Relaxed structures: TiAl2

One point defect at a time was put into TiAl2: Al vacancy (site 1 of 3); Al vacancy (site 3 of 3); Ti vacancy. The perfect cell has 36 atoms. Its lattice was held, and the atoms relaxed.

A neutral Al vacancy (site 3 of 3) in TiAl2 (Cmmm), 36-atom cell, relaxed in PBEsol:
{"group": "Amm2", "cell": {"a": 7.945, "b": 11.7, "c": 12.054}, "sites": [["Al", "2a", 0, 0, 0.0053], ["Al", "2a", 0, 0, 0.3327], ["Al", "2a", 0, 0, 0.6629], ["Al", "2b", 0.5, 0, 0.331], ["Al", "2b", 0.5, 0, 0.6613], ["Al", "4c", 0.2537, 0, 0.8379], ["Al", "4d", 0, 0.1646, 0.5061], ["Al", "4d", 0, 0.1665, 0.8331], ["Al", "4d", 0, 0.1679, 0.1601], ["Al", "4e", 0.5, 0.1636, 0.1573], ["Al", "4e", 0.5, 0.1661, 0.8354], ["Al", "4e", 0.5, 0.1674, 0.5052], ["Al", "8f", 0.2511, 0.1665, 0.3324], ["Ti", "4c", 0.2483, 0, 0.1747], ["Ti", "4c", 0.2516, 0, 0.4895], ["Ti", "8f", 0.2468, 0.1697, 0.9912], ["Ti", "8f", 0.2507, 0.1658, 0.6769]]}

A neutral Ti vacancy in TiAl2 (Cmmm), 36-atom cell, relaxed in PBEsol:
{"group": "Amm2", "cell": {"a": 7.945, "b": 11.7, "c": 12.054}, "sites": [["Al", "2a", 0, 0, 0.8367], ["Al", "2b", 0.5, 0, 0.8362], ["Al", "4c", 0.2479, 0, 0.3295], ["Al", "4c", 0.249, 0, 0.0075], ["Al", "4c", 0.2505, 0, 0.6614], ["Al", "4d", 0, 0.1613, 0.3254], ["Al", "4e", 0.5, 0.1662, 0.3334], ["Al", "8f", 0.2487, 0.166, 0.5061], ["Al", "8f", 0.2489, 0.1662, 0.1616], ["Al", "8f", 0.2489, 0.1678, 0.8338], ["Ti", "2a", 0, 0, 0.4874], ["Ti", "2b", 0.5, 0, 0.177], ["Ti", "2b", 0.5, 0, 0.4923], ["Ti", "4d", 0, 0.1642, 0.6771], ["Ti", "4d", 0, 0.1681, 0.9902], ["Ti", "4e", 0.5, 0.1638, 0.6775], ["Ti", "4e", 0.5, 0.168, 0.9918]]}
